Crystal record: Ti6PtSn (Pm-3)

This crystal was modelled from Ti6PtIn (Pm-3) by replacing In by Sn.

Our DFT code relaxed the cell in r2SCAN, with our DFT code's soft PAW datasets, plane waves to 500 eV, Gaussian smearing of 0.1 eV. A copy was also relaxed with PBEsol (our DFT code).

Computing times, on virtual CPUs of a shared AMD EPYC server
Method | k-points | One run
r2SCAN (our DFT code) | 7×7×7 | 22 s on 1 CPU
PBEsol (our DFT code) | 7×7×7 | 19 s on 1 CPU
rSCAN (VASP) | 7×7×7 | not given
MS-B86bl (VASP) | 7×7×7 | not given
HSE06 (our DFT code) | 6×6×6 | 47 s on 4 CPUs
One run is the wall time to compute the 8-atom cell from scratch, at fixed geometry with those k-points, plus any analysis of its bands, orbitals and charges, which differs between methods.

The resistivity is only the part that phonons cause in a perfect, ordered crystal, by the Boltzmann equation with harmonic phonons and no thermal expansion. In tests, half of 74 compounds measured 1.1 to 2 times r2SCAN's value, or 1.2 to 2.1 times PBEsol's, in part from their defects. A quarter measured more, carbides often several times as much, and a few about a third less than was computed. Spin-orbit coupling is left out, and can matter with Pt: in tests with Ta, W, Re, Ir and Pt, leaving it out put the resistivity 4 to 36% low. With a mean free path under about 3 nm a real metal's resistivity begins to saturate. That is left out, and may be why PBEsol puts titanium's and vanadium's about 25% high. Vanadium's is 60% high in r2SCAN, which makes its coupling too strong.

Property | r2SCAN | PBEsol
Formation energy (eV/atom) | −0.507 | −0.514
Volume per atom (Å³) | 16.76 | 16.30
Resistivity from phonons at 300 K (mean over directions), in μΩ cm | 122.8 | 71.9
Bulk modulus (GPa) | n/a | 145

It has no band gap in r2SCAN, and the states at the Fermi level are mainly Ti d. It has none in HSE06 either.

At 0 K, r2SCAN finds no imaginary vibration in a supercell of 64 atoms.

data_Ti6PtSn
_symmetry_space_group_name_H-M 'Pm-3'
_symmetry_Int_Tables_number 200
_cell_length_a 5.118
_cell_length_b 5.118
_cell_length_c 5.118
_cell_angle_alpha 90
_cell_angle_beta 90
_cell_angle_gamma 90
loop_
_atom_site_label
_atom_site_fract_x
_atom_site_fract_y
_atom_site_fract_z
Ti1 0 0.5 0.2397
Sn1 0.5 0.5 0.5
Pt1 0 0 0